Relaxed structures: Cd2AsF

In Cd2AsF at 2 GPa, every F atom was replaced by H, Cl or Br. Each began in the structure of Cd2AsF, and the atoms and the lattice relaxed at 2 GPa within its symmetry.

Cd2AsH (R3m), at 2 GPa, relaxed in PBE (GPAW):
{"group": "R3m", "cell": {"a": 4.45, "c": 14.299}, "sites": [["As", "3a", 0, 0, 0.3638], ["Cd", "3a", 0, 0, 0.5442], ["Cd", "3a", 0, 0, 0.9862], ["H", "3a", 0, 0, 0.8558]]}

Cd2AsCl (R3m), at 2 GPa, relaxed in PBE (GPAW):
{"group": "R3m", "cell": {"a": 4.439, "c": 20.251}, "sites": [["As", "3a", 0, 0, 0.6367], ["Cd", "3a", 0, 0, 0.5113], ["Cd", "3a", 0, 0, 0.9775], ["Cl", "3a", 0, 0, 0.1244]]}

Cd2AsBr (R3m), at 2 GPa, relaxed in PBE (GPAW):
{"group": "R3m", "cell": {"a": 4.456, "c": 21.182}, "sites": [["As", "3a", 0, 0, 0.3637], ["Br", "3a", 0, 0, 0.8775], ["Cd", "3a", 0, 0, 0.0252], ["Cd", "3a", 0, 0, 0.4836]]}
